Relaxed structures: Ga2Al2PAs3

One point defect at a time was put into Ga2Al2PAs3: Ga-on-As antisite (site 2 of 3); As vacancy (site 3 of 3); Ga-on-As antisite (site 3 of 3). The perfect cell has 32 atoms. Its lattice was held, and the atoms relaxed.

Ga2Al2PAs3 (P1), relaxed in PBE (VASP):
32
Lattice="5.4458 -2.009 6.8517 6.6584 6.0271 -0.0003 -7.8709 2.009 6.8523" pbc="T T T"
Ga 3.003 2.008 1.763
As 5.462 6.028 2.164
Al -0.538 2.01 3.434
Al 6.12 4.019 3.434
P 1.815 2.008 3.855
P 8.473 4.017 3.854
P 1.815 6.026 3.855
Ga 2.397 -0.001 5.082
Ga -4.261 2.008 5.082
Ga 2.397 4.017 5.082
As 4.84 0.001 5.546
As -1.818 2.01 5.546
As 4.84 4.019 5.546
Al 5.419 2.01 6.851
Al -1.239 4.019 6.851
Al 12.078 4.019 6.851
Al 5.419 6.028 6.851
As 1.198 -0.001 7.277
As -5.46 2.008 7.277
As 7.856 2.008 7.277
As 1.198 4.017 7.277
Ga 1.791 2.008 8.615
Ga 8.449 4.017 8.615
Ga 1.791 6.026 8.615
As 4.249 2.01 9.016
As -2.409 4.019 9.017
As 4.249 6.028 9.016
Al -1.751 2.01 10.286
Al 4.908 4.019 10.286
P 0.602 2.008 10.707
Ga 1.185 4.017 11.934
As 3.628 4.019 12.398

A neutral Ga-on-As antisite (site 2 of 3) in Ga2Al2PAs3 (P1), 32-atom cell, spin-polarized, relaxed in PBE (VASP):
32
Lattice="5.4458 -2.009 6.8517 6.6584 6.0271 -0.0003 -7.8709 2.009 6.8523" pbc="T T T"
Ga 2.986 1.963 1.831
As 5.483 6.024 2.166
Al -0.535 2.018 3.443
Al 6.134 4.014 3.448
P 1.838 6.013 3.815
P 1.805 2.034 3.907
P 8.474 4.001 3.916
Ga -4.326 2.013 5.045
Ga 2.383 0.008 5.1
Ga 2.399 4.049 5.104
As 4.844 0.014 5.529
As -1.848 2.008 5.532
As 4.843 4.021 5.551
Al -1.247 0.013 6.847
Al -1.24 4.004 6.849
Al 12.016 4.014 6.811
Al 5.437 2.01 6.85
Ga -5.405 2.008 7.244
As 1.197 0 7.284
As 7.871 1.962 7.282
As 1.197 4.066 7.284
Ga 1.8 2.033 8.587
Ga 8.461 3.996 8.592
Ga 1.767 6.072 8.688
As 4.251 2.008 9.004
As -2.408 4.026 9.018
As 4.251 6.024 9.019
Al -1.735 2.013 10.269
Al 4.93 4.011 10.272
P 0.617 2.017 10.654
Ga 1.179 3.98 11.94
As 3.632 3.996 12.379

A neutral As vacancy (site 3 of 3) in Ga2Al2PAs3 (P1), 32-atom cell, spin-polarized, relaxed in PBE (VASP):
31
Lattice="5.4458 -2.009 6.8517 6.6584 6.0271 -0.0003 -7.8709 2.009 6.8523" pbc="T T T"
Ga 3.056 2.017 1.766
As 5.527 5.98 2.136
Al -0.458 2.15 3.119
Al 6.112 3.99 3.534
P 1.836 2.014 3.832
P 1.824 5.99 3.844
P 8.479 4.041 3.889
Ga 2.441 0.034 5.099
Ga -4.224 1.969 5.073
Ga 2.473 3.994 5.063
As -1.74 2.055 5.342
As 4.868 3.898 5.723
As 4.846 0.13 5.751
Al -1.276 0.049 6.777
Al -1.251 4.023 6.773
As 1.206 4.075 7.246
As 1.187 -0.055 7.275
As -5.44 2.012 7.261
As 7.83 2.007 7.323
Al 5.31 2.029 7.537
Ga 1.298 2.017 8.535
Ga 1.801 6.062 8.649
Ga 8.518 3.972 8.655
As -2.36 4.018 9.002
As 4.263 6.072 9.01
Al 4.967 3.851 9.951
Al -1.817 2.046 10.402
P 0.561 2.006 10.77
Ga 1.187 4.043 11.955
As 3.682 3.971 12.196
Al 4.222 5.977 13.611

A neutral Ga-on-As antisite (site 3 of 3) in Ga2Al2PAs3 (P1), 32-atom cell, spin-polarized, relaxed in PBE (VASP):
32
Lattice="5.4458 -2.009 6.8517 6.6584 6.0271 -0.0003 -7.8709 2.009 6.8523" pbc="T T T"
Ga 3.007 2 1.767
As 5.464 6.03 2.15
Al -0.476 1.981 3.447
Al 6.114 4.017 3.435
P 1.851 1.99 3.871
P 8.464 4.021 3.855
P 1.866 6.042 3.871
Ga 2.387 -0.015 5.114
Ga -4.252 2.037 5.081
Ga 2.379 4.011 5.098
As -1.813 2.026 5.534
As 4.82 4.016 5.544
As 4.827 0.003 5.578
Al 5.49 2.025 6.844
Al -1.247 4.036 6.836
Al 5.392 6.024 6.839
As 1.146 -0.002 7.273
As -5.448 2 7.277
As 7.905 2.01 7.278
As 1.165 4.006 7.275
Ga 1.793 1.993 8.632
Ga 8.451 4.039 8.608
Ga 1.773 6.004 8.609
Ga 4.169 2.01 9.026
As -2.411 4.02 9.009
As 4.229 6.029 9.012
Al -1.781 2.014 10.3
Al 4.989 4.046 10.28
P 0.551 2.008 10.71
Ga 1.182 4.011 11.904
As 3.625 4.018 12.359
Al 4.224 6.018 13.694
